Relaxed structures: Ge3Si3N8

One point defect at a time was put into Ge3Si3N8: Si vacancy; Ge vacancy. The perfect cell has 28 atoms. Its lattice was held, and the atoms relaxed.

A neutral Ge vacancy in Ge3Si3N8 (P-6), 28-atom cell, spin-polarized, relaxed in PBEsol (GPAW):
27
Lattice="0 0 -6.0126 3.9322 -6.8108 0 -3.9322 -6.8108 0" pbc="T T T"
Si -0.23 -10.813 -4.524
N 0.003 -9.088 -4.491
Si 1.612 -8.43 -4.512
Si -1.364 -7.989 -4.519
N 1.524 -6.693 -4.508
N -2.658 -4.828 -4.473
N 1.091 -2.111 -4.513
N -1.048 -11.267 -3.006
N 2.408 -8.873 -3.006
N -1.337 -7.1 -3.006
Ge 1.469 -5.663 -3.006
Ge -1.679 -5.277 -3.006
N 0.014 -4.516 -3.006
Ge 0.226 -2.672 -3.006
Si -0.23 -10.813 -1.489
N 0.003 -9.088 -1.522
Si 1.612 -8.43 -1.501
Si -1.364 -7.989 -1.494
N 1.524 -6.693 -1.504
N -2.658 -4.828 -1.54
N 1.091 -2.111 -1.5
N -1.062 -11.269 0
N 2.407 -8.854 0
N -1.191 -7.163 0
Ge 1.4 -5.651 0
N -0.075 -4.539 0
Ge 0.211 -2.711 0
